Relaxed structures: Rh6Ni5

In Rh6Ni5, a fraction x of the Rh atoms was replaced by Co. Every composition used one cell of 11 atoms with 6 of these sites, and the atoms and the lattice relaxed.

Rh6Ni5 (P-1), spin-polarized, relaxed in r2SCAN (doubtful):
{"group": "P-1", "cell": {"a": 4.519, "b": 5.809, "c": 5.829, "alpha": 107.39, "beta": 104.7, "gamma": 96.9}, "sites": [["Ni", "1a", 0, 0, 0], ["Ni", "2i", 0.2736, 0.4506, 0.0946], ["Ni", "2i", 0.3638, 0.2784, 0.4504], ["Rh", "2i", 0.0911, 0.8172, 0.3577], ["Rh", "2i", 0.1825, 0.635, 0.7306], ["Rh", "2i", 0.4565, 0.094, 0.8177]]}

Co2Rh4Ni5 (P-1), spin-polarized, relaxed in r2SCAN (doubtful):
{"group": "P-1", "cell": {"a": 4.456, "b": 5.737, "c": 5.776, "alpha": 107.48, "beta": 105.16, "gamma": 97.79}, "sites": [["Co", "2i", 0.1775, 0.6331, 0.7262], ["Ni", "1a", 0, 0, 0], ["Ni", "2i", 0.275, 0.4503, 0.0955], ["Ni", "2i", 0.3613, 0.2805, 0.446], ["Rh", "2i", 0.0866, 0.8056, 0.3613], ["Rh", "2i", 0.4617, 0.0994, 0.8239]]}

Co4Rh2Ni5 (P1), spin-polarized, relaxed in r2SCAN:
11
Lattice="4.3418 -0.0806 -0.0635 -0.7257 5.6146 -0.0324 -1.4477 -1.8647 5.1664" pbc="T T T"
Ni 0.73 2.357 0.44
Co 1.441 4.702 0.882
Co 2.901 1.447 1.389
Rh -0.746 3.898 1.811
Ni 0.734 0.695 2.282
Ni 1.448 2.982 2.787
Co 2.89 -0.201 3.199
Co -0.739 2.151 3.745
Rh 0.738 -1.02 4.224
Ni 1.446 1.332 4.598
Ni -1.447 -1.861 5.162

Co5RhNi5 (P1), spin-polarized, relaxed in r2SCAN:
11
Lattice="4.2874 -0.0972 -0.0764 -0.7388 5.5901 -0.0414 -1.4379 -1.8604 5.1032" pbc="T T T"
Ni 0.721 2.329 0.417
Co 1.408 4.695 0.833
Co 2.829 1.413 1.305
Rh -0.745 3.892 1.82
Ni 0.706 0.676 2.275
Ni 1.4 2.964 2.747
Co 2.834 -0.246 3.182
Co -0.739 2.155 3.695
Co 0.725 -1.017 4.149
Ni 1.406 1.276 4.533
Ni -1.43 -1.836 5.074

Co6Ni5 (P-1), spin-polarized, relaxed in r2SCAN:
{"group": "P-1", "cell": {"a": 4.235, "b": 5.565, "c": 5.577, "alpha": 107.59, "beta": 98.86, "gamma": 105.4}, "sites": [["Co", "2i", 0.0904, 0.3634, 0.8201], ["Co", "2i", 0.183, 0.7275, 0.6356], ["Co", "2i", 0.452, 0.8133, 0.0929], ["Ni", "1a", 0, 0, 0], ["Ni", "2i", 0.2725, 0.0917, 0.4556], ["Ni", "2i", 0.3631, 0.4521, 0.2725]]}
